Relaxed structures: CdSe

In CdSe, every Se atom was replaced by S or Te. Each began in the structure of CdSe, and the atoms and the lattice relaxed within its symmetry.

CdSe (F-43m), relaxed in PBE (VASP):
{"group": "F-43m", "cell": {"a": 6.202}, "sites": [["Cd", "4a", 0, 0, 0], ["Se", "4d", 0.25, 0.25, 0.75]]}

CdS (F-43m), relaxed in LDA (SIESTA):
{"group": "F-43m", "cell": {"a": 5.741}, "sites": [["Cd", "4a", 0, 0, 0], ["S", "4d", 0.25, 0.25, 0.75]]}

CdTe (F-43m), relaxed in PBE (VASP):
{"group": "F-43m", "cell": {"a": 6.619}, "sites": [["Cd", "4a", 0, 0, 0], ["Te", "4d", 0.25, 0.25, 0.75]]}

CdS (F-43m), held on the lattice of CdSe, relaxed in PBE (VASP):
{"group": "F-43m", "cell": {"a": 6.202}, "sites": [["Cd", "4a", 0, 0, 0], ["S", "4d", 0.25, 0.25, 0.75]]}

CdS (F-43m), held on the lattice of CdSe, relaxed in LDA (SIESTA):
{"group": "F-43m", "cell": {"a": 5.992}, "sites": [["Cd", "4a", 0, 0, 0], ["S", "4d", 0.25, 0.25, 0.75]]}
